Tetragonal CaFe10Si2 from first principles

The starting structure is that of TmNi10Si2 (P4/nmm), with Ni replaced by Fe, and Tm replaced by Ca.

Method
VASP relaxed the atoms and the lattice in PBE, with PBE PAW potentials (Si, Ca_pv, Fe_pv), a 520 eV cutoff, Gaussian smearing of 0.1 eV and 3×3×6 k-points along the computed cell's own vectors. The spins are collinear and spin–orbit coupling is left out, so no moment has an orbital part. An atom's moment is the part within a sphere round it, so the atoms' moments needn't add up to the cell's. In a test, such moments on V to Ni lay typically 0.2 to 0.4 μB from measured ordered moments.

Computing times, on virtual CPUs of a shared Intel Xeon server
Method | k-points | Work | Runs | Total CPU time
PBE (VASP) | 3×3×6 | 1 cell of 26 atoms, relaxed | 2 | 92 min
A total includes any relaxation, mostly from another method's geometry, and further runs for band edges, spin states, other properties or references, whose cells and meshes can differ.

The PBE formation energy is against the pure elements, each relaxed by the same method, and has no fitted corrections. In a test on known compounds, such values lay typically 0.05 eV per atom from measured enthalpies, and over 0.18 in one case of ten. It doesn't show whether the crystal is stable against other compounds.

Structure
The crystal is tetragonal, P4/nmm (No. 129, origin choice 1), with a = 8.314 Å, c = 4.792 Å. These and the sites are of the conventional cell, and the computed one has 26 atoms.

Element | Site | Position | Spin moment in PBE (μB)
Si | 4e | 1/4, 1/4, 1/2 | −0.10
Ca | 2c | 0, 1/2, 0.2384 | −0.13
Fe | 4d | 1/4, 1/4, 0 | 1.96
Fe | 8i | 0, 0.1405, 0.2440 | 2.43
Fe | 8i | 0.2780, 0, 0.2557 | 2.15

Results
Property | Method and value
Net spin moment of the 26-atom cell | PBE gives 43.13 μB
Formation energy | PBE gives −0.150 eV/atom
Volume | PBE gives 12.74 Å³ per atom

In PBE the state given has parallel spins, and no gap or one of under 0.1 eV. Its spins started with sizes of 3 μB on Fe. The crystal was relaxed from a start with parallel spins. No other order was tried, so the true one is left open. The relaxation kept the symmetry of the atoms and their starting spins. Any distortions of under 0.02 Å were then averaged out.